Magnetic moments of NaCo3C (Amm2)

The starting structure is that of NaPt3B (P6/mmm), with Pt replaced by Co, and B replaced by C.

VASP relaxed the atoms and the lattice in PBE, with PBE PAW potentials (C, Na_pv, Co), a 520 eV cutoff, Gaussian smearing of 0.1 eV and 6×5×3 k-points along the computed cell's own vectors. The spins are collinear and spin–orbit coupling is left out, so no moment has an orbital part. An atom's moment is the part within a sphere round it, so the atoms' moments needn't add up to the cell's. In a test, such moments on V to Ni lay typically 0.2 to 0.4 μB from measured ordered moments. In a test, a search of spin orders like the one below ended with antiparallel spins for three in four known antiferromagnets, and with parallel ones for seven in eight ferromagnets.

Computing times, on virtual CPUs of a shared Intel Xeon server
Method | k-points | Work | Runs | Total CPU time
PBE (VASP) | 6×5×3 | 1 cell of 20 atoms, relaxed | 9 | 2.5 h
A total includes any relaxation, mostly from another method's geometry, and further runs for band edges, spin states, other properties or references, whose cells and meshes can differ.

A machine-learned potential finds that the relaxed structure, once disturbed, distorts and gains about 13 meV per atom or more. The relaxed crystal lies within 0.1 Å of the higher symmetry P6/mmm. In a test of crystals so near a higher symmetry, about one in twenty had stopped over 1 meV per atom short of its minimum. The PBE formation energy is against the pure elements, each relaxed by the same method, and has no fitted corrections. In a test on known compounds, such values lay typically 0.05 eV per atom from measured enthalpies, and over 0.18 in one case of ten.

The crystal is orthorhombic (Amm2). Its 20-atom cell in POSCAR format:
NaCo3C
1.0
0 0 4.8479
5.1581 0 0
0 8.9113 0
C Na Co
4 4 12
Direct
0.5 0.5 0.1678
0.5 0 0.3339
0.5 0 0.6678
0.5 0.5 0.8339
0.5 0 0.9989
0 0 0.9995
0.5 0.5 0.4989
0 0.5 0.4995
0.7564 0.2497 0.2493
0.7564 0.7503 0.2493
0.7569 0.5 0.0014
0.2436 0.7503 0.2493
0.2436 0.2497 0.2493
0.2431 0.5 0.0014
0.7564 0.7497 0.7493
0.7564 0.2503 0.7493
0.7569 0 0.5014
0.2436 0.2503 0.7493
0.2436 0.7497 0.7493
0.2431 0 0.5014

Spin moments in μB, in the same order of atoms:
PBE: −0.04 −0.01 0.04 0.01 0.00 0.00 0.00 0.00 0.70 0.70 0.71 0.70 0.70 0.71 −0.70 −0.70 −0.71 −0.70 −0.70 −0.71

Property | Method and value
Net spin moment of the 20-atom cell | PBE gives 0.00 μB
Formation energy | PBE gives 0.329 eV/atom
Volume | PBE gives 11.14 Å³ per atom

In PBE the state given has antiparallel spins that cancel, and no gap or one of under 0.1 eV. Its spins started with sizes of 2.5 μB on Co. The cell was doubled to hold this order. The crystal was first relaxed from a start with parallel spins, and two other patterns of signs were then tried at that geometry. The lower lay 7 meV per atom of Co below the first state, so it was relaxed in its turn and is the one given. The first had parallel spins, with a net moment of 7.74 μB for this cell. So small a difference leaves the true order open. The relaxation kept the symmetry of the atoms and their starting spins. Any distortions of under 0.02 Å were then averaged out. The crystal started in the space group P6/mmm and ended in Amm2. That change may belong to this one state at 0 K, and need not be seen in a sample.

As the formation energy is positive, the crystal is unstable against its elements in this method.